Computed properties of Sc2Mn2CSi2 (C2/m)

The starting structure is a calculated one, made by putting other elements into a structure from the Materials Project or the Crystallography Open Database and relaxing it with the learned potential PET-OMat.

We optimised the atoms and lattice with plane-wave r2SCAN in VASP, keeping the symmetry. We then ran rMS-RPBEl (VASP) on the result. For comparison we relaxed it with PBEsol (Quantum ESPRESSO).

Computing times, on virtual CPUs of a shared AMD EPYC server
Method | k-points | One run
r2SCAN (VASP) | 12×12×7 | not given
r2SCAN (GPAW) | 12×12×7 | 26 min on 8 CPUs
PBEsol (Quantum ESPRESSO) | 12×12×7 | not given
rMS-RPBEl (VASP) | 12×12×7 | not given
One run is the wall time to compute the 7-atom cell from scratch, at fixed geometry with those k-points, plus any analysis of its bands, orbitals and charges, which differs between methods.

r2SCAN tends to overstate a metal's moments. The formation energy's elemental references include diamond-cubic C and antiferromagnetic fcc Mn. rMS-RPBEl is a regularised meta-GGA “made simple”, meant for molecules on metals. The density of states is a broadened average over interpolated bands, and can be 20% or more from the value at the Fermi level itself. The spins were started parallel.

{"space_group": "C2/m (No. 12)", "abc_angstrom": [10.228, 3.615, 6.598], "angles": [90, 125.9, 90], "sites": [["C", "2a", 0, 0, 0], ["Si", "4i", 0.1415, 0, 0.6733], ["Sc", "4i", 0.5664, 0, 0.2872], ["Mn", "4i", 0.2046, 0, 0.0853]]}

Property | Method and value
Formation energy (eV/atom) | r2SCAN gives −0.625, PBEsol gives −0.704
Spin moment per atom (μB) | r2SCAN gives 0.41, PBEsol gives 0.23, rMS-RPBEl gives 0.34
Volume per atom (Å³) | r2SCAN gives 14.12, PBEsol gives 13.61
Density of states at E_F (states/eV per atom) | r2SCAN gives 0.49, PBEsol gives 0.61, rMS-RPBEl gives 0.52

It has no band gap in r2SCAN, and the states at the Fermi level are mainly Mn d and Sc d.